BaAu2Zn2 (I4/mmm)

This crystal was built from BaAu2Ga2 (I4/mmm) by replacing Ga by Zn.

How was it computed?
r2SCAN: meta-GGA DFT, gave the structure
HSE06: hybrid DFT, relaxed for itself
PBEsol: plane-wave DFT, relaxed for itself
PET-OMAD-S: machine-learned potential, relaxed for itself

Computing times, on virtual CPUs of a shared AMD EPYC server
Method | k-points | One run
r2SCAN | 9×9×9 | 46 s on 1 CPU
PBEsol | 9×9×9 | 47 s on 1 CPU
r2SCAN+SOC | 9×9×9 | 50 s on 2 CPUs
HSE12s | 7×7×7 | 37 s on 4 CPUs
HSE06 | 7×7×7 | 39 s on 4 CPUs
PET-OMAD-S | n/a | under 1 s on 1 CPU
One run is the wall time to compute the 5-atom cell from scratch, at fixed geometry with those k-points, plus any analysis of its bands, orbitals and charges, which differs between methods.

HSE06 tends to make a metal's bands too wide and its moments too large, so a GGA is often nearer to measurement. The density of states is a broadened average over interpolated bands, and can be 20% or more from the value at the Fermi level itself.

What does the calculation predict?
Property | r2SCAN | HSE06 | PBEsol | PET-OMAD-S
Formation energy (eV/atom) | −0.542 | −0.491 | −0.473 | −0.463
Volume per atom (Å³) | 22.88 | 23.40 | 22.12 | 22.12
Bulk modulus (GPa) | n/a | 57 | 68 | 65
Density of states at E_F (states/eV per atom) | 0.44 | 0.40 | 0.46 | n/a
Highest phonon at Γ (cm⁻¹) | 149 | 139 | 155 | 156

It has no band gap in r2SCAN. It has none in HSE12s or HSE06 either.

What is known of its stability?
At 0 K, r2SCAN finds no imaginary vibration at the zone centre, though PET-OMAD-S finds a vibration that is very soft or unstable.

Where are the atoms?
{"space_group": "I4/mmm (No. 139)", "abc_angstrom": [4.527, 4.527, 11.164], "angles": [90, 90, 90], "sites": [["Zn", "4d", 0, 0.5, 0.25], ["Ba", "2a", 0, 0, 0], ["Au", "4e", 0, 0, 0.3703]]}